Relaxed structures from a DFT study of C on Y's site in Y3Al5O12 (Ia-3d)

They can include metastable forms and reference structures, such as a clean host or a free molecule. Learned potentials proposed many of the starting structures, and made any amorphous part.

A periodic cell (Al20CO48Y11, charge +1), relaxed in r2SCAN:
80
Lattice="6.0052 6.0052 -6.0052 6.0052 6.0052 6.0052 6.0052 -6.0052 -6.0052" pbc="T T T"
O 11.577 0.677 -10.3
Al 10.637 -0.005 -9.016
Al 9.013 2.961 -8.985
O 13.226 2.658 -8.622
O 9.407 1.182 -8.393
Al 11.976 3.03 -7.504
O 8.4 3.329 -7.219
O 7.766 -0.417 -6.61
O 6.601 -4.201 -6.451
O 11.414 1.749 -6.391
O 12.589 4.23 -6.358
Al 8.965 -1.566 -6.003
Al 11.774 -0.078 -6.008
Y 8.949 1.474 -6.027
Al 8.993 4.496 -6.023
Y 15.034 4.569 -5.98
Al 6.026 6.009 -5.96
O 6.556 1.758 -5.676
O 7.798 5.655 -5.568
O 13.791 6.396 -5.422
O 10.132 -0.419 -5.338
O 8.455 -2.757 -4.784
O 14.38 2.642 -4.817
O 9.585 3.385 -4.772
Y 6.026 -3.129 -4.477
Al 6.001 2.993 -4.522
Y 12.01 2.986 -4.538
O 12.408 0.573 -4.323
O 11.64 5.386 -4.272
O 6.352 -0.618 -4.234
O 8.639 1.146 -3.674
O 15.418 4.798 -3.626
O 4.75 2.386 -3.421
O 7.225 3.425 -3.376
O 13.221 8.39 -3.383
Al 8.902 2.834 -3.077
O 9.111 7.028 -3.113
Y 4.501 -0.028 -2.994
Al 7.478 -0.007 -3.025
Y 10.514 0.007 -2.987
Al 15.009 3.022 -3.029
Al 10.652 5.96 -3.043
Y 13.605 6.007 -3.019
Al 8.927 -2.847 -2.945
O 10.738 2.473 -2.674
O 13.198 3.625 -2.674
O 4.744 -2.411 -2.633
O 2.609 1.209 -2.461
O 8.669 -1.129 -2.377
O 9.232 5.046 -2.252
C 8.659 6.234 -2.182
O 6.37 0.618 -1.808
O 11.648 6.589 -1.807
O 5.572 5.335 -1.698
Y 5.995 3.075 -1.555
Al 11.979 3.026 -1.528
Y 12.036 9.055 -1.511
O 3.559 3.359 -1.255
O 8.451 2.667 -1.23
O 9.668 8.736 -1.201
O 8.037 6.545 -1.106
O 10.23 0.383 -0.654
O 4.22 -0.386 -0.644
O 11.333 4.217 -0.397
Y 2.905 1.454 -0.171
Al 6.001 0.013 -0.05
Al 9.025 1.498 -0.025
Al 12.004 5.962 -0.004
Al 9.157 7.633 0.032
Y 8.975 4.42 0.161
O 5.339 1.771 0.383
O 6.62 4.243 0.385
O 11.415 10.23 0.366
O 10.152 6.336 0.583
O 9.579 2.615 1.223
Al 5.99 2.98 1.489
O 8.628 4.764 2.401
O 4.743 3.515 2.624
Al 7.491 5.986 2.959
O 6.346 5.382 4.15

A periodic cell (Al20CO48Y11, charge -1), relaxed in r2SCAN:
80
Lattice="6.0052 6.0052 -6.0052 6.0052 6.0052 6.0052 6.0052 -6.0052 -6.0052" pbc="T T T"
Al 12.004 -0.001 -11.981
O 11.526 0.681 -10.336
Al 9.006 -2.985 -9.006
Al 10.654 -0.002 -9.005
Al 9.007 2.98 -9.007
O 13.201 2.607 -8.631
O 9.424 1.201 -8.407
Al 11.98 3.03 -7.496
O 8.397 3.319 -7.239
O 7.803 -0.4 -6.59
O 6.591 -4.196 -6.442
O 11.374 1.803 -6.367
O 12.603 4.231 -6.352
Al 9.028 -1.533 -5.985
Al 6.006 -0.017 -5.978
Al 12.003 -0.003 -6.028
Y 9.017 1.47 -6.015
Al 8.99 4.48 -6.049
Y 15.03 4.531 -5.985
O 6.593 1.768 -5.656
O 7.769 5.623 -5.627
O 13.812 6.4 -5.419
O 10.213 -0.393 -5.336
O 8.441 -2.705 -4.783
O 14.401 2.68 -4.77
O 9.579 3.373 -4.803
Y 6 -3.117 -4.475
Al 5.971 2.966 -4.508
Y 12.015 2.995 -4.509
O 6.374 -0.612 -4.213
O 12.327 0.656 -4.167
O 11.69 5.402 -4.224
O 8.658 1.169 -3.625
O 15.428 4.802 -3.596
O 4.746 2.381 -3.372
O 7.192 3.39 -3.374
O 9.213 6.992 -3.449
O 13.213 8.372 -3.365
Al 8.912 2.932 -3.061
Y 4.5 -0.004 -3.002
Al 7.495 -0.002 -3.002
Y 10.501 0 -3
C 8.336 5.994 -3.015
Al 10.65 6 -3.002
Y 13.621 6.003 -2.999
Al 8.911 -2.929 -2.945
O 10.735 2.53 -2.652
O 4.748 -2.39 -2.625
O 13.216 3.634 -2.636
O 9.213 4.997 -2.574
O 8.657 -1.174 -2.374
O 2.611 1.207 -2.408
O 6.375 0.603 -1.787
O 11.682 6.599 -1.776
O 5.52 5.319 -1.668
Al 11.981 3.049 -1.511
Y 6 3.108 -1.524
Y 12.013 9.01 -1.49
O 8.443 2.703 -1.221
O 3.561 3.339 -1.218
O 9.574 8.629 -1.205
O 10.215 0.39 -0.666
O 4.226 -0.391 -0.612
O 11.35 4.244 -0.384
O 7.767 6.379 -0.378
Y 2.92 1.458 -0.076
Al 6.01 0.01 -0.02
Al 9.029 1.53 -0.018
Al 8.987 7.523 0.043
Y 8.924 4.542 0.086
O 5.342 1.752 0.392
O 6.59 4.192 0.44
O 11.376 10.202 0.368
O 10.227 6.391 0.616
O 9.567 2.659 1.223
Al 5.976 2.951 1.512
O 8.614 4.794 2.412
O 4.729 3.467 2.654
Al 7.474 6.003 3.005
O 6.322 5.346 4.173

A periodic cell (Al20CO48Y11, charge -3), relaxed in r2SCAN:
80
Lattice="6.0052 6.0052 -6.0052 6.0052 6.0052 6.0052 6.0052 -6.0052 -6.0052" pbc="T T T"
O 11.368 0.639 -10.393
Al 8.999 -3.008 -8.995
Al 10.588 -0.023 -9.008
O 13.306 2.628 -8.552
O 9.39 1.197 -8.415
Al 12.011 3.042 -7.485
O 8.434 3.325 -7.242
O 7.811 -0.359 -6.625
O 6.585 -4.247 -6.475
O 11.404 1.809 -6.377
O 12.594 4.243 -6.323
Al 9.046 -1.481 -6.026
Al 6.013 -0.025 -5.983
Y 9.02 1.494 -6.011
Al 9.018 4.487 -6.043
Y 15.027 4.521 -5.972
O 6.611 1.785 -5.674
O 7.749 5.562 -5.626
O 10.233 -0.348 -5.374
O 13.805 6.37 -5.373
O 8.456 -2.533 -4.762
O 14.41 2.661 -4.789
O 9.627 3.376 -4.81
Y 6.143 -3.226 -4.469
Al 6.002 2.975 -4.505
Y 12.001 2.997 -4.493
O 6.394 -0.538 -4.201
O 12.352 0.637 -4.19
O 11.593 5.445 -4.205
C 7.864 6.892 -3.706
O 8.674 1.205 -3.637
O 15.372 4.776 -3.578
O 9.333 7.224 -3.613
O 4.763 2.39 -3.379
O 7.221 3.4 -3.374
O 13.214 8.386 -3.361
Al 3.03 -3.02 -3.027
Al 9.009 -2.887 -2.973
Y 4.506 -0.012 -3.005
Al 7.52 0.039 -2.992
Y 10.516 0.036 -3.003
Al 8.976 3.028 -2.994
Al 10.425 5.94 -2.951
Y 13.516 6.01 -3.001
O 4.803 -2.418 -2.64
O 10.793 2.372 -2.647
O 13.19 3.628 -2.642
O 8.672 -1.148 -2.357
O 2.614 1.213 -2.433
O 9.509 4.655 -2.292
O 6.375 0.589 -1.773
O 11.613 6.587 -1.788
O 5.505 5.321 -1.692
Al 11.971 3.026 -1.503
Y 6.019 3.093 -1.532
Y 12.015 9.006 -1.502
O 8.387 2.589 -1.201
O 3.546 3.34 -1.212
O 9.633 8.65 -1.202
O 10.194 0.358 -0.678
O 4.224 -0.374 -0.616
O 7.79 6.375 -0.399
O 11.469 4.196 -0.299
Y 8.992 4.526 -0.065
Al 5.979 0.029 0.011
Al 9.028 1.495 0.02
Al 6.032 6.004 -0.047
Al 9.009 7.51 0.015
Al 11.992 11.989 0.014
Y 2.878 1.487 0.066
O 5.407 1.797 0.362
O 6.613 4.21 0.408
O 11.372 10.186 0.366
O 10.249 6.387 0.605
O 9.551 2.673 1.204
Al 6.005 2.986 1.5
O 8.639 4.787 2.435
O 4.786 3.575 2.64
Al 7.492 5.997 2.999
O 6.336 5.343 4.172

A periodic cell (Al20CO48Y11, charge -2, atomic moments summing to 0.6 μB), relaxed in r2SCAN:
80
Lattice="6.0052 6.0052 -6.0052 6.0052 6.0052 6.0052 6.0052 -6.0052 -6.0052" pbc="T T T"
O 11.411 0.649 -10.369
Al 10.589 -0.018 -9.005
O 13.301 2.616 -8.569
O 9.389 1.199 -8.418
Al 12.007 3.038 -7.484
O 8.427 3.323 -7.243
O 7.808 -0.373 -6.611
O 6.608 -4.231 -6.441
O 11.4 1.805 -6.38
O 12.595 4.242 -6.331
Al 9.039 -1.497 -6.009
Al 6.016 -0.026 -5.979
Y 9.021 1.486 -6.011
Al 9.019 4.479 -6.046
Y 15.029 4.525 -5.964
Al 5.991 5.984 -5.987
O 6.607 1.777 -5.669
O 7.768 5.584 -5.637
O 10.229 -0.364 -5.364
O 13.798 6.378 -5.375
O 8.466 -2.615 -4.769
O 14.41 2.659 -4.785
O 9.631 3.377 -4.81
Y 6.068 -3.181 -4.472
Al 6.001 2.977 -4.509
Y 12.003 2.989 -4.497
O 6.399 -0.561 -4.197
O 12.357 0.634 -4.195
O 11.596 5.438 -4.207
C 7.958 6.933 -3.676
O 8.669 1.216 -3.639
O 15.379 4.785 -3.59
O 9.278 7.138 -3.527
O 4.763 2.388 -3.384
O 7.219 3.421 -3.381
O 13.208 8.389 -3.37
Y 4.509 -0.012 -3.024
Al 7.512 0.06 -2.991
Y 10.518 0.054 -2.997
Al 8.97 3.022 -3
Al 15.01 3.01 -3.006
Y 13.527 6.017 -3
Al 8.996 -2.82 -2.946
Al 10.477 5.875 -2.918
O 4.8 -2.419 -2.642
O 10.799 2.375 -2.64
O 13.198 3.629 -2.644
O 8.663 -1.123 -2.356
O 2.613 1.213 -2.422
O 9.475 4.653 -2.294
O 6.364 0.604 -1.775
O 11.622 6.582 -1.781
O 5.525 5.33 -1.701
Al 11.986 3.022 -1.503
Y 6.024 3.098 -1.538
Y 12.02 9.01 -1.5
O 8.378 2.589 -1.203
O 3.549 3.348 -1.223
O 9.618 8.66 -1.21
O 10.204 0.367 -0.659
O 4.223 -0.374 -0.626
O 7.788 6.381 -0.425
O 11.458 4.191 -0.303
Y 2.915 1.478 -0.069
Y 8.976 4.523 -0.06
Al 5.983 0.027 0.007
Al 9.023 1.501 0.018
Al 6.028 6.004 -0.045
Al 9.007 7.514 0.011
O 5.357 1.788 0.373
O 6.608 4.205 0.407
O 11.379 10.196 0.368
O 10.244 6.385 0.602
O 9.569 2.672 1.206
Al 5.989 2.982 1.497
O 8.641 4.788 2.429
O 4.769 3.556 2.644
Al 9.022 2.986 2.981
Al 7.49 5.991 2.995
O 6.334 5.353 4.175

A periodic cell (Al20CO48Y11, atomic moments summing to 0.7 μB), relaxed in r2SCAN:
80
Lattice="6.0052 6.0052 -6.0052 6.0052 6.0052 6.0052 6.0052 -6.0052 -6.0052" pbc="T T T"
O 11.56 0.677 -10.311
Al 10.625 -0.008 -9.024
Al 9.013 2.971 -9.002
O 13.216 2.658 -8.61
O 9.4 1.186 -8.41
Al 11.972 3.04 -7.496
O 8.406 3.331 -7.23
O 7.785 -0.413 -6.601
O 6.602 -4.201 -6.445
O 11.408 1.762 -6.39
O 12.578 4.237 -6.338
Al 8.987 -1.56 -5.999
Al 11.828 -0.056 -6.033
Al 6.014 -0.028 -5.995
Y 8.965 1.478 -6.017
Al 8.995 4.495 -6.028
Y 15.033 4.547 -5.982
Al 6.019 6.008 -5.967
O 6.586 1.77 -5.665
O 7.785 5.642 -5.597
O 13.793 6.393 -5.409
O 10.161 -0.409 -5.344
O 8.455 -2.744 -4.782
O 14.395 2.612 -4.836
O 9.593 3.381 -4.789
Y 6.03 -3.126 -4.468
Al 5.997 2.992 -4.519
Y 12.004 2.995 -4.528
O 12.408 0.588 -4.316
O 6.374 -0.606 -4.223
O 11.614 5.427 -4.226
O 8.654 1.178 -3.643
O 15.409 4.79 -3.629
O 4.754 2.387 -3.407
O 7.214 3.424 -3.376
O 13.225 8.399 -3.389
Al 8.918 2.92 -3.053
O 9.128 7.04 -3.139
Y 4.507 -0.016 -3.002
Al 7.498 0.002 -3.011
Y 10.507 0.003 -2.999
Al 15.01 3.007 -3.033
Al 10.591 5.991 -2.974
Y 13.58 6.006 -3.017
Al 8.939 -2.921 -2.941
O 10.75 2.487 -2.662
O 13.207 3.619 -2.677
O 4.745 -2.4 -2.631
O 8.675 -1.153 -2.388
O 2.61 1.205 -2.445
O 9.242 4.971 -2.313
C 8.401 6.12 -2.347
O 6.375 0.608 -1.796
O 11.674 6.601 -1.779
O 5.532 5.324 -1.698
Y 6 3.082 -1.555
Al 11.991 3.033 -1.521
Y 12.034 9.043 -1.512
O 8.439 2.66 -1.217
O 3.552 3.346 -1.247
O 9.679 8.738 -1.196
O 8.055 6.466 -1.042
O 10.224 0.378 -0.655
O 4.222 -0.379 -0.63
O 11.364 4.222 -0.38
Y 2.91 1.452 -0.122
Al 5.994 0.021 -0.022
Al 9.024 1.499 -0.016
Al 9.12 7.573 -0.034
Y 8.998 4.46 0.098
O 5.354 1.787 0.371
O 6.629 4.252 0.382
O 11.41 10.226 0.364
O 10.197 6.358 0.607
O 9.585 2.633 1.214
Al 5.999 2.991 1.484
O 8.634 4.776 2.386
O 4.753 3.514 2.619
Al 7.494 5.99 2.957
O 6.34 5.382 4.141

A periodic cell (Al20CO48Y11, charge +1), relaxed in r2SCAN:
80
Lattice="6.0052 6.0052 -6.0052 6.0052 6.0052 6.0052 6.0052 -6.0052 -6.0052" pbc="T T T"
O 11.546 0.714 -10.408
Al 10.557 0.096 -9.176
O 9.428 1.206 -8.415
O 12.994 1.933 -8.362
Al 11.787 3.032 -7.372
O 8.44 3.315 -7.231
O 7.766 -0.408 -6.618
O 6.651 -4.216 -6.433
O 12.607 4.172 -6.364
O 11.349 1.745 -6.247
Al 8.947 -1.564 -6.013
Al 9 4.478 -6.006
Y 15.033 4.502 -6.014
Al 6.052 5.982 -6.006
Al 12.01 5.973 -5.977
Y 8.915 1.473 -5.944
Al 11.846 -0.045 -5.729
O 6.572 1.763 -5.671
O 7.79 5.61 -5.568
O 10.153 -0.421 -5.413
O 13.821 6.312 -5.367
O 14.436 2.633 -4.807
O 9.607 3.354 -4.787
O 8.35 -2.661 -4.738
Y 5.997 -3.081 -4.566
Al 6 2.986 -4.515
Y 11.989 3.05 -4.435
O 6.34 -0.611 -4.245
O 12.398 0.582 -4.165
O 11.618 5.377 -4.201
O 8.646 1.159 -3.613
O 9.467 7.313 -3.645
O 15.487 4.767 -3.54
O 4.783 2.327 -3.394
O 7.201 3.435 -3.36
O 13.249 8.389 -3.406
Al 7.5 -0.058 -3.039
Y 4.488 -0.028 -3.014
Al 3.038 2.978 -2.974
Al 8.972 3.046 -3.005
Al 10.407 5.988 -2.998
Y 13.502 5.983 -2.982
Y 10.484 0.036 -2.903
O 4.816 -2.43 -2.676
O 10.799 2.375 -2.631
O 13.254 3.61 -2.638
O 8.605 -1.319 -2.438
O 2.651 1.2 -2.394
O 9.42 4.722 -2.308
O 6.026 5.903 -1.93
O 6.393 0.532 -1.788
O 11.623 6.581 -1.801
C 6.957 6.786 -1.776
Y 6.077 2.826 -1.562
Al 12.022 2.996 -1.518
Y 12.064 9.016 -1.52
O 9.647 8.656 -1.275
O 8.384 2.563 -1.202
O 3.659 3.351 -1.189
O 7.768 6.547 -0.773
O 10.196 0.336 -0.66
O 4.255 -0.434 -0.615
O 11.412 4.171 -0.35
Y 9.041 4.442 -0.104
Al 9.01 1.457 0.01
Al 11.989 5.975 -0.032
Al 9.136 7.589 -0.001
Y 2.983 1.415 0.086
O 6.576 4.28 0.26
O 5.477 1.758 0.355
O 11.381 10.194 0.36
O 10.161 6.321 0.549
O 9.589 2.647 1.18
Al 6.062 3.002 1.446
O 8.626 4.765 2.404
O 4.892 3.693 2.568
Al 3.242 3.018 2.908
Al 8.999 2.982 2.975
Al 7.526 5.978 3.065
O 6.353 5.365 4.215

A periodic cell (Al20CO48Y11, atomic moments summing to 0.7 μB), relaxed in r2SCAN:
80
Lattice="6.0052 6.0052 -6.0052 6.0052 6.0052 6.0052 6.0052 -6.0052 -6.0052" pbc="T T T"
O 11.568 0.7 -10.297
Al 10.6 -0.002 -9.026
O 13.31 2.308 -8.469
O 9.384 1.2 -8.436
Al 11.945 2.993 -7.449
O 8.434 3.334 -7.242
O 7.771 -0.401 -6.616
O 6.616 -4.212 -6.44
O 11.386 1.735 -6.373
O 12.584 4.208 -6.36
Al 8.957 -1.554 -5.997
Al 11.81 -0.081 -6.015
Y 8.96 1.477 -6.009
Al 9.01 4.49 -6.025
Al 6.031 6.002 -5.961
Y 15.038 4.56 -5.95
O 6.58 1.773 -5.682
O 7.802 5.641 -5.582
O 13.769 6.378 -5.393
O 10.143 -0.426 -5.33
O 14.408 2.631 -4.825
O 9.632 3.352 -4.823
O 8.422 -2.731 -4.743
Y 5.987 -3.106 -4.547
Al 6.009 2.994 -4.524
Y 11.988 2.991 -4.508
O 12.409 0.561 -4.32
O 6.377 -0.596 -4.233
O 11.533 5.481 -4.233
O 8.659 1.196 -3.641
O 15.392 4.799 -3.624
O 4.752 2.39 -3.418
O 7.226 3.422 -3.392
O 13.232 8.402 -3.4
O 9.077 7.154 -3.113
Al 9.105 -2.853 -2.992
Y 4.506 -0.006 -3.028
Al 7.493 0.036 -3.021
Y 10.511 0.043 -2.981
Al 8.969 2.993 -3.023
Al 15.003 3.02 -3.029
Y 13.506 6.016 -3.024
Al 10.429 5.895 -2.916
O 4.847 -2.45 -2.67
O 10.819 2.32 -2.67
O 13.188 3.635 -2.689
O 2.604 1.212 -2.455
O 8.616 -1.195 -2.419
C 7.903 7.038 -2.354
O 9.496 4.603 -2.306
O 6.359 0.596 -1.799
O 11.606 6.588 -1.79
O 5.518 5.338 -1.7
Y 6.019 3.08 -1.577
Al 11.99 3.007 -1.54
Y 12.066 9.057 -1.511
O 8.368 2.579 -1.213
O 3.521 3.351 -1.239
O 9.709 8.784 -1.199
O 8.017 6.634 -1.04
O 4.221 -0.387 -0.663
O 10.209 0.366 -0.629
O 11.425 4.183 -0.347
Y 2.925 1.446 -0.137
Y 9.01 4.473 -0.104
Al 5.968 0.024 -0.015
Al 8.999 1.49 0
Al 12.01 5.979 -0.013
Al 9.167 7.611 -0.011
O 5.348 1.813 0.347
O 6.656 4.262 0.349
O 11.422 10.235 0.374
O 10.194 6.346 0.585
O 9.594 2.666 1.173
Al 6.038 2.999 1.451
O 8.665 4.768 2.404
O 4.817 3.569 2.593
Al 9.022 2.977 2.975
Al 7.504 5.973 2.952
O 6.351 5.386 4.157

A periodic cell (Al20CO48Y11, charge -1), relaxed in r2SCAN:
80
Lattice="6.0052 6.0052 -6.0052 6.0052 6.0052 6.0052 6.0052 -6.0052 -6.0052" pbc="T T T"
O 11.534 0.7 -10.33
Al 10.623 -0.013 -9.016
O 13.358 2.275 -8.594
O 9.402 1.194 -8.435
Al 11.997 2.95 -7.491
O 8.438 3.316 -7.245
O 7.797 -0.398 -6.615
O 6.613 -4.216 -6.449
O 11.39 1.752 -6.385
O 12.619 4.175 -6.394
Al 9.015 -1.534 -5.998
Y 9.018 1.46 -6.012
Al 9.008 4.476 -6.033
Y 15.048 4.518 -5.957
Al 6.023 5.989 -5.974
O 6.605 1.764 -5.679
O 7.8 5.634 -5.601
O 13.777 6.358 -5.396
O 10.209 -0.411 -5.341
O 8.441 -2.705 -4.763
O 14.413 2.661 -4.774
O 9.628 3.351 -4.819
Y 5.962 -3.087 -4.579
Al 6.007 2.967 -4.514
Y 12.001 2.969 -4.513
O 6.394 -0.614 -4.226
O 12.358 0.599 -4.203
O 11.559 5.438 -4.241
O 8.665 1.185 -3.636
O 15.407 4.796 -3.614
O 4.761 2.379 -3.394
O 7.224 3.406 -3.389
O 13.231 8.37 -3.383
O 9.098 7.184 -3.289
Al 9.093 -2.864 -2.979
Y 4.507 -0.005 -3.038
Al 7.506 0.022 -3.014
Y 10.523 0.039 -2.994
Al 8.97 3.001 -3.014
Al 15.012 3.018 -3.016
Y 13.53 6.005 -3.017
Al 15.03 8.972 -3.029
Al 10.439 5.884 -2.945
C 7.814 6.945 -2.851
O 4.867 -2.467 -2.676
O 10.805 2.344 -2.66
O 13.195 3.636 -2.674
O 8.624 -1.209 -2.403
O 2.613 1.203 -2.431
O 9.484 4.629 -2.311
O 6.364 0.577 -1.797
O 11.606 6.587 -1.814
O 5.504 5.308 -1.684
Y 6.026 3.094 -1.556
Al 11.99 3.013 -1.54
Y 12.052 9.016 -1.5
O 8.37 2.578 -1.214
O 3.534 3.339 -1.234
O 9.622 8.677 -1.183
O 4.228 -0.409 -0.661
O 10.207 0.354 -0.634
O 11.437 4.194 -0.355
O 7.795 6.41 -0.422
Y 2.936 1.445 -0.131
Y 8.965 4.521 -0.097
Al 5.978 -0.002 -0.025
Al 9.002 1.487 0
Al 6.017 5.966 -0.031
Al 12.016 5.985 -0.01
Al 9.036 7.52 0.048
O 5.33 1.769 0.367
O 6.632 4.187 0.395
O 11.41 10.204 0.374
O 10.255 6.368 0.599
O 9.584 2.662 1.182
Al 6.019 2.954 1.476
O 8.664 4.766 2.433
O 4.809 3.533 2.629
Al 7.498 5.967 2.989
O 6.347 5.349 4.183

A periodic cell (Al20CO48Y11, charge -2, atomic moments summing to 0.6 μB), relaxed in r2SCAN:
80
Lattice="6.0052 6.0052 -6.0052 6.0052 6.0052 6.0052 6.0052 -6.0052 -6.0052" pbc="T T T"
O 11.351 0.652 -10.384
Al 10.566 -0.031 -9.007
O 13.377 2.398 -8.576
O 9.373 1.189 -8.415
Al 12.028 2.975 -7.488
O 8.438 3.318 -7.247
O 7.789 -0.374 -6.618
O 6.584 -4.229 -6.448
O 11.399 1.779 -6.381
O 12.611 4.206 -6.368
Al 9.026 -1.495 -6.014
Al 5.997 -0.019 -5.99
Y 9.01 1.481 -6.011
Al 9.008 4.482 -6.045
Al 5.984 5.977 -5.978
Y 15.037 4.528 -5.938
O 6.6 1.778 -5.669
O 7.751 5.574 -5.645
O 10.222 -0.366 -5.372
O 13.784 6.37 -5.374
O 14.4 2.655 -4.773
O 9.617 3.364 -4.816
O 8.451 -2.567 -4.742
Y 6.029 -3.159 -4.52
Al 5.988 2.97 -4.502
Y 11.99 2.989 -4.502
O 6.376 -0.569 -4.202
O 12.346 0.623 -4.188
O 11.556 5.449 -4.217
O 8.656 1.199 -3.635
O 15.356 4.769 -3.571
C 7.762 7.239 -3.48
O 4.748 2.378 -3.376
O 7.204 3.408 -3.373
O 9.228 7.279 -3.449
O 13.215 8.382 -3.365
Al 9.094 -2.835 -2.954
Y 4.492 0 -3.003
Al 7.5 0.038 -2.997
Y 10.508 0.054 -2.995
Al 8.957 3.027 -3.003
Al 14.987 2.992 -2.981
Y 13.494 6.007 -2.999
Al 15.031 8.978 -3.024
Al 10.401 5.948 -2.947
O 4.851 -2.464 -2.65
O 10.78 2.378 -2.65
O 13.177 3.627 -2.652
O 8.629 -1.174 -2.366
O 2.597 1.207 -2.406
O 9.449 4.676 -2.318
O 6.362 0.597 -1.774
O 11.594 6.595 -1.795
O 5.516 5.325 -1.706
Al 11.967 3.021 -1.517
Y 6.004 3.089 -1.532
Y 12.038 9.026 -1.49
O 8.373 2.592 -1.204
O 3.528 3.321 -1.198
O 9.633 8.691 -1.175
O 10.183 0.361 -0.677
O 4.219 -0.379 -0.624
O 7.783 6.395 -0.423
O 11.439 4.194 -0.321
Y 8.969 4.532 -0.08
Al 5.969 0.023 0.002
Y 2.873 1.46 0.05
Al 9.011 1.497 0.015
Al 6.024 5.99 -0.042
Al 9.009 7.52 0.024
O 5.358 1.791 0.387
O 6.618 4.205 0.4
O 11.372 10.194 0.382
O 10.239 6.385 0.606
O 9.56 2.679 1.199
Al 6.012 2.983 1.497
O 8.647 4.78 2.449
O 4.812 3.598 2.643
Al 7.484 5.985 3.007
O 6.32 5.352 4.181

A periodic cell (Al20CO48Y11, charge -3), relaxed in r2SCAN:
80
Lattice="6.0052 6.0052 -6.0052 6.0052 6.0052 6.0052 6.0052 -6.0052 -6.0052" pbc="T T T"
O 11.505 0.695 -10.32
Al 10.583 0.033 -9.009
Al 14.977 2.98 -9.018
O 13.221 2.61 -8.642
O 9.362 1.241 -8.44
O 11.352 -0.635 -7.619
Al 12.004 3.035 -7.509
O 8.4 3.351 -7.229
O 7.796 -0.357 -6.643
O 6.612 -4.204 -6.416
O 11.365 1.829 -6.378
O 12.614 4.224 -6.34
Al 9.023 -1.489 -6.029
Al 11.99 0.029 -6.02
Y 9.018 1.492 -6.046
Al 9.007 4.503 -6.025
Y 15.027 4.516 -6.001
Al 6.027 6.017 -5.961
O 6.591 1.778 -5.674
O 7.786 5.638 -5.615
O 13.811 6.369 -5.389
O 10.185 -0.351 -5.324
O 8.385 -2.585 -4.808
O 14.441 2.69 -4.767
O 9.636 3.357 -4.816
Y 6.009 -3.084 -4.484
Al 6.016 2.989 -4.518
Y 12.017 3.004 -4.506
O 6.371 -0.584 -4.238
O 12.331 0.667 -4.173
O 11.607 5.423 -4.219
O 9.498 7.352 -3.709
O 8.658 1.165 -3.648
O 15.391 4.816 -3.597
O 4.812 2.43 -3.366
O 7.316 3.447 -3.446
O 13.181 8.388 -3.363
Al 10.407 6.057 -3.054
Y 4.496 0.012 -3.013
Al 7.514 -0.03 -3.017
Y 10.51 -0.028 -3.003
Al 9.026 2.891 -3.034
Al 3.027 3.028 -2.982
Y 13.506 6.009 -3.007
O 4.759 -2.384 -2.629
O 10.797 2.422 -2.642
O 13.212 3.632 -2.648
O 8.666 -1.198 -2.374
O 2.634 1.225 -2.442
O 9.327 4.749 -2.428
C 7.794 5.043 -2.395
O 6.386 0.542 -1.807
O 11.579 6.567 -1.802
Al 12.011 3.025 -1.504
Y 6.124 3.21 -1.533
Y 11.995 9.021 -1.507
O 8.449 2.53 -1.25
O 3.543 3.333 -1.205
O 9.62 8.642 -1.196
O 4.242 -0.379 -0.608
O 10.228 0.356 -0.631
O 11.407 4.216 -0.374
O 7.739 6.459 -0.367
Y 8.866 4.532 -0.105
Al 6.008 0.027 -0.023
Al 9.042 1.489 0.022
Al 11.977 5.984 -0.014
Al 9.011 7.53 0.039
Y 2.979 1.48 0.068
O 5.454 1.812 0.3
O 11.405 10.215 0.377
O 6.581 4.248 0.461
O 10.225 6.385 0.61
O 9.542 2.684 1.201
Al 5.961 2.984 1.501
O 8.611 4.8 2.428
O 4.782 3.636 2.645
Al 8.991 3.019 2.98
Al 7.486 6.021 3.002
O 6.34 5.377 4.186

A periodic cell (Al20CO48Y11, charge -3), relaxed in r2SCAN:
80
Lattice="6.0052 6.0052 -6.0052 6.0052 6.0052 6.0052 6.0052 -6.0052 -6.0052" pbc="T T T"
O 11.511 0.704 -10.354
Al 10.602 0.053 -9.051
Al 9.023 -2.982 -8.997
Al 14.978 2.975 -9.034
O 13.217 2.628 -8.646
O 9.394 1.227 -8.434
Al 11.996 3.037 -7.51
O 8.39 3.348 -7.238
O 7.79 -0.342 -6.644
O 6.611 -4.194 -6.431
O 11.368 1.831 -6.357
O 12.609 4.24 -6.361
Al 8.986 -1.488 -6.035
Y 8.977 1.522 -6.01
Al 9.003 4.517 -6.049
Y 15.02 4.519 -6.028
Al 11.944 0.035 -5.909
O 6.558 1.775 -5.702
O 7.786 5.649 -5.622
O 10.188 -0.349 -5.406
O 13.825 6.371 -5.396
O 8.38 -2.584 -4.813
O 14.404 2.667 -4.805
O 9.638 3.393 -4.837
Y 6.013 -3.072 -4.495
Al 5.988 2.974 -4.532
Y 11.98 3.065 -4.499
O 11.642 5.457 -4.253
O 6.354 -0.539 -4.238
O 12.36 0.657 -4.196
O 8.677 1.187 -3.674
O 9.507 7.335 -3.714
O 15.425 4.81 -3.583
O 7.265 3.377 -3.469
O 4.768 2.404 -3.393
O 13.2 8.397 -3.378
Y 4.488 0.023 -3.019
Al 7.515 0.015 -3.031
Y 10.499 0.012 -2.984
Al 9.015 3.037 -3.035
Al 10.423 6.022 -3.043
Y 13.506 6.021 -3.013
O 10.821 2.337 -2.658
O 13.211 3.649 -2.655
O 4.756 -2.386 -2.635
O 8.661 -1.173 -2.392
O 2.618 1.244 -2.427
O 9.65 4.639 -2.366
C 7.3 5.503 -1.955
O 6.388 0.579 -1.811
O 11.62 6.612 -1.822
O 5.625 5.458 -1.704
Y 6.149 3.167 -1.556
Al 11.985 3.037 -1.519
Y 11.985 9.018 -1.527
O 8.419 2.552 -1.249
O 3.587 3.387 -1.221
O 9.599 8.645 -1.225
O 4.236 -0.361 -0.631
O 10.218 0.363 -0.643
O 7.665 6.444 -0.532
O 11.455 4.216 -0.336
Y 8.892 4.527 -0.188
Al 0.025 0.019 0.017
Al 6.011 0.039 -0.032
Al 9.037 1.501 0.007
Al 11.969 5.995 -0.037
Al 8.972 7.53 -0.023
Y 2.983 1.489 0.067
O 5.46 1.824 0.293
O 11.385 10.21 0.354
O 6.553 4.267 0.47
O 10.169 6.38 0.549
O 9.546 2.697 1.184
Al 5.958 2.99 1.503
O 8.617 4.815 2.439
O 4.773 3.646 2.634
Al 8.995 3.03 2.969
Al 7.488 6.025 3.015
O 6.336 5.387 4.186
